Relaxed structures: GeSc2Se2Te2

The Ge and Sc atoms of GeSc2Se2Te2 were arranged in different patterns on the sites that they share. All patterns used one cell of 14 atoms with 6 of these sites, and the atoms and the lattice relaxed.

GeSc2Se2Te2 (C2), Imm2 order, relaxed in PBEsol (Quantum ESPRESSO):
{"group": "C2", "cell": {"a": 7.986, "b": 11.136, "c": 5.602, "beta": 134.54}, "sites": [["Ge", "2a", 0, 0.9865, 0], ["Sc", "2a", 0, 0.5124, 0], ["Sc", "2b", 0, 0.7581, 0.5], ["Se", "2a", 0, 0.7463, 0], ["Se", "2b", 0, 0.9968, 0.5], ["Te", "2a", 0, 0.2534, 0], ["Te", "2b", 0, 0.4965, 0.5]]}
